Relaxed structures: Ga4PAsSb2

In Ga4PAsSb2, every Ga atom was replaced by B, Al or In. Each began in the structure of Ga4PAsSb2, and the atoms and the lattice relaxed within its symmetry.

Ga4PAsSb2 (P3m1), relaxed in PBE (GPAW):
{"group": "P3m1", "cell": {"a": 4.188, "c": 13.797}, "sites": [["As", "1c", "2/3", "1/3", 0.1778], ["Ga", "1a", 0, 0, 0.2343], ["Ga", "1a", 0, 0, 0.7698], ["Ga", "1c", "2/3", "1/3", 0.5025], ["Ga", "1c", "2/3", "1/3", 0.9952], ["P", "1a", 0, 0, 0.9444], ["Sb", "1a", 0, 0, 0.4298], ["Sb", "1c", "2/3", "1/3", 0.6961]]}

B4PAsSb2 (P3m1), relaxed in PBE (GPAW):
{"group": "P3m1", "cell": {"a": 3.508, "c": 11.624}, "sites": [["As", "1c", "2/3", "1/3", 0.1762], ["B", "1a", 0, 0, 0.2345], ["B", "1a", 0, 0, 0.7714], ["B", "1c", "2/3", "1/3", 0.5035], ["B", "1c", "2/3", "1/3", 0.9942], ["P", "1a", 0, 0, 0.9405], ["Sb", "1a", 0, 0, 0.4318], ["Sb", "1c", "2/3", "1/3", 0.6977]]}

B4PAsSb2 (P3m1), relaxed in r2SCAN (VASP):
{"group": "P3m1", "cell": {"a": 3.499, "c": 11.604}, "sites": [["As", "1c", "2/3", "1/3", 0.1759], ["B", "1a", 0, 0, 0.2339], ["B", "1a", 0, 0, 0.7719], ["B", "1c", "2/3", "1/3", 0.5035], ["B", "1c", "2/3", "1/3", 0.9946], ["P", "1a", 0, 0, 0.9404], ["Sb", "1a", 0, 0, 0.4316], ["Sb", "1c", "2/3", "1/3", 0.6979]]}

Al4PAsSb2 (P3m1), relaxed in PBE (GPAW):
{"group": "P3m1", "cell": {"a": 4.174, "c": 13.765}, "sites": [["Al", "1a", 0, 0, 0.2331], ["Al", "1a", 0, 0, 0.7715], ["Al", "1c", "2/3", "1/3", 0.5022], ["Al", "1c", "2/3", "1/3", 0.9953], ["As", "1c", "2/3", "1/3", 0.1768], ["P", "1a", 0, 0, 0.9458], ["Sb", "1a", 0, 0, 0.4284], ["Sb", "1c", "2/3", "1/3", 0.6967]]}

In4PAsSb2 (P3m1), relaxed in PBE (GPAW):
{"group": "P3m1", "cell": {"a": 4.474, "c": 14.699}, "sites": [["As", "1c", "2/3", "1/3", 0.1781], ["In", "1a", 0, 0, 0.2334], ["In", "1a", 0, 0, 0.7703], ["In", "1c", "2/3", "1/3", 0.5025], ["In", "1c", "2/3", "1/3", 0.9949], ["P", "1a", 0, 0, 0.9458], ["Sb", "1a", 0, 0, 0.429], ["Sb", "1c", "2/3", "1/3", 0.6959]]}

Al4PAsSb2 (P3m1), held on the lattice of Ga4PAsSb2, relaxed in PBEsol (VASP):
{"group": "P3m1", "cell": {"a": 4.116, "c": 13.577}, "sites": [["Al", "1a", 0, 0, 0.2322], ["Al", "1a", 0, 0, 0.7725], ["Al", "1c", "2/3", "1/3", 0.5023], ["Al", "1c", "2/3", "1/3", 0.9952], ["As", "1c", "2/3", "1/3", 0.1767], ["P", "1a", 0, 0, 0.947], ["Sb", "1a", 0, 0, 0.4273], ["Sb", "1c", "2/3", "1/3", 0.6966]]}

Al4PAsSb2 (P3m1), held on the lattice of Ga4PAsSb2, relaxed in PBE (GPAW):
{"group": "P3m1", "cell": {"a": 4.188, "c": 13.799}, "sites": [["Al", "1a", 0, 0, 0.2332], ["Al", "1a", 0, 0, 0.7713], ["Al", "1c", "2/3", "1/3", 0.5022], ["Al", "1c", "2/3", "1/3", 0.9953], ["As", "1c", "2/3", "1/3", 0.1768], ["P", "1a", 0, 0, 0.9457], ["Sb", "1a", 0, 0, 0.4286], ["Sb", "1c", "2/3", "1/3", 0.6968]]}

Al4PAsSb2 (P3m1), held on the lattice of Ga4PAsSb2, relaxed in r2SCAN (VASP):
{"group": "P3m1", "cell": {"a": 4.128, "c": 13.623}, "sites": [["Al", "1a", 0, 0, 0.2325], ["Al", "1a", 0, 0, 0.7721], ["Al", "1c", "2/3", "1/3", 0.5022], ["Al", "1c", "2/3", "1/3", 0.9958], ["As", "1c", "2/3", "1/3", 0.1768], ["P", "1a", 0, 0, 0.9462], ["Sb", "1a", 0, 0, 0.4277], ["Sb", "1c", "2/3", "1/3", 0.6965]]}
